Crystal record: Zn7S6Te (Imm2)

This crystal was derived from Zn7Se6Te (Imm2; itself made from ZnSe by substitution) by replacing Se by S.

HSE06: hybrid DFT (our DFT code), gave the structure
r2SCAN: meta-GGA DFT (our DFT code), relaxed for itself
PET-OMAD-S: machine-learned potential, relaxed for itself

Computing times, on virtual CPUs of a shared AMD EPYC server
Method | k-points | One run
HSE06 (our DFT code) | 3×3×3 | 76 s on 2 CPUs
r2SCAN (our DFT code) | 6×6×6 | 2.9 min on 1 CPU
r2SCAN+D3(BJ)-ATM (our DFT code) | 6×6×6 | 75 s on 1 CPU
DD-PBE0 (our DFT code) | 3×3×3 | 57 s on 2 CPUs
PET-OMAD-S | n/a | under 1 s on 1 CPU
One run is the wall time to compute the 14-atom cell from scratch, at fixed geometry with those k-points, plus any analysis of its bands, orbitals and charges, which differs between methods. One run of DD-PBE0 (our DFT code) leaves out the run for its permittivity. Semilocal runs correct the energies, forces and stresses of HSE06 (our DFT code) for a coarse k-mesh, and a single run's time leaves them out.

Spin-orbit coupling is left out of the properties listed below, though the crystal holds Te. The formation energy's elemental references include the S8 molecule. The HSE06 k-mesh is coarse, which can put its gap about 0.1 eV off.

The crystal is orthorhombic (Imm2). Its primitive cell in extended XYZ format, in Å:
14
Lattice="-3.9125 0 0 0 0 -5.5068 1.9563 -13.7074 -2.7534" pbc="T T T"
Zn 0 -9.73 -5.461
Zn -1.956 -11.515 -2.7
Zn -1.956 0 -3.047
Zn 0 -2.192 -5.454
Zn -1.956 -3.978 -2.708
Zn 0 -5.931 -5.466
Zn -1.956 -7.776 -2.712
S -1.956 -9.665 -4.129
S 0 -11.609 -6.891
S -1.956 -2.099 -4.138
S 0 -4.043 -1.375
S -1.956 -5.884 -4.119
S 0 -7.823 -6.872
Te 0 0 -1.372

At 0 K, HSE06 finds no imaginary vibration at the zone centre.

Property | Method and value
Band gap (eV) | HSE06 gives 1.95, r2SCAN gives 1.48
Formation energy (eV/atom) | HSE06 gives −0.896, r2SCAN gives −0.907, PET-OMAD-S gives −0.742
Volume per atom (Å³) | HSE06 gives 21.10, r2SCAN gives 20.70, PET-OMAD-S gives 20.31
Bulk modulus (GPa) | PET-OMAD-S gives 70
Harmonic-mean electron mass (m_e) | r2SCAN gives 0.181

In HSE06 the gap is direct. OptB88-vdW in the program VASP disagrees on the band gap, giving 0.84 eV. PBEsol in our DFT code disagrees on the band gap, giving 0.93 eV.